Crystal record: KSc2AgTe4 (P2/m)

This crystal was built from KSc2AgSe4 (P2/m; itself made from ScAgSe2 by substitution) by replacing Se by Te.

How was it computed?
The geometry is from PBEsol (GPAW, 500 eV cutoff) under symmetry constraints. Single-point runs followed with LAK (VASP). Values from the machine-learned potential PET-MAD-S 1.6 follow a separate relaxation.

Computing times, on virtual CPUs of a shared server
Method | k-points | One run
PBEsol (GPAW) | 4×7×4 | 3.4 min on 6 CPUs
LAK (VASP) | 4×7×4 | not given
PET-MAD-S 1.6 | n/a | under 1 s on 1 CPU
One run is the wall time to compute the 8-atom cell from scratch, at fixed geometry with those k-points, plus any analysis of its bands, orbitals and charges, which differs between methods.

A machine-learned potential finds that this structure, once disturbed, distorts and gains at least 28 meV per atom. Spin-orbit coupling is left out of the properties listed below, though the crystal holds Te.

What does the calculation predict?
Property | Method and value
Band gap (eV) | PBEsol gives 0.36, LAK gives 0.82
Formation energy (eV/atom) | PBEsol gives −0.939, PET-MAD-S 1.6 gives −1.164
Volume per atom (Å³) | PBEsol gives 28.18, PET-MAD-S 1.6 gives 29.79
Bulk modulus (GPa) | PET-MAD-S 1.6 gives 36
Harmonic-mean hole mass (m_e) | PBEsol gives 0.24

In PBEsol the gap is direct; the valence edge is mainly Te p; the conduction edge is mainly Sc d.

What is known of its stability?
At 0 K, PET-MAD-S 1.6 finds it unstable, with imaginary vibration at the zone centre (down to 34i cm⁻¹).

Where are the atoms?
The crystal is monoclinic (P2/m). Its primitive cell in POSCAR format:
KSc2AgTe4
1.0
7.5288 0 0.0899
0 4.1435 0
0.0945 0 7.2278
K Sc Te Ag
1 2 4 1
Direct
0.5 0.5 0.5
0 0 0
0 0.5 0.5
0.2326 0.5 0.1502
0.792 0 0.3304
0.208 0 0.6696
0.7674 0.5 0.8498
0.5 0 0

Ag has 6 Te at 3.07 to 3.29 Å.